Relaxed structures: HgSnN2

Films of HgSnN2 with (11-20) faces were cut to different thicknesses. Each has the bulk's composition, and bare surfaces. Indices refer to the conventional cell of the ordered crystal (P3m1). The in-plane lattice was held at the bulk's, and all atoms relaxed.

The (11-20) surface of HgSnN2 (P3m1), 3.5 Å film, relaxed in PBEsol (GPAW):
8
Lattice="5.9844 0 0 0 6.1128 0 0 0 14.7699" pbc="T T F"
Hg 2.604 4.074 6.594
N 0.91 2.755 6.774
N 4.296 5.396 6.775
Sn 5.596 1.019 7.157
Sn 5.596 4.075 7.613
N 4.296 2.339 7.995
N 0.91 5.812 7.996
Hg 2.604 1.018 8.176

The (11-20) surface of HgSnN2 (P3m1), 5.3 Å film, relaxed in PBEsol (GPAW):
12
Lattice="5.9844 0 0 0 6.1128 0 0 0 16.5398" pbc="T T F"
N 3.963 5.25 6.333
N 0.746 2.878 6.608
Hg 2.792 3.492 6.59
Sn 5.805 4.688 6.682
Hg 2.974 0.252 8.27
Sn 5.969 1.834 8.27
N 3.958 2.164 8.27
N 0.704 5.923 8.27
N 0.746 2.878 9.932
Hg 2.792 3.492 9.95
Sn 5.805 4.688 9.858
N 3.963 5.25 10.207

The (11-20) surface of HgSnN2 (P3m1), 7.1 Å film, relaxed in PBEsol (GPAW):
16
Lattice="5.9844 0 0 0 6.1128 0 0 0 18.3098" pbc="T T F"
N 3.886 5.176 6.107
Sn 5.736 4.835 6.717
N 0.75 3.073 6.761
Hg 2.922 3.328 6.834
Hg 3.004 0.053 8.014
N 0.662 6.04 8.223
Sn 5.941 1.945 8.271
N 3.909 2.038 8.385
N 3.909 5.094 9.925
Sn 5.941 5.002 10.039
N 0.662 2.984 10.087
Hg 3.004 3.109 10.296
N 0.75 0.017 11.549
Hg 2.922 0.272 11.475
Sn 5.736 1.779 11.593
N 3.886 2.12 12.203
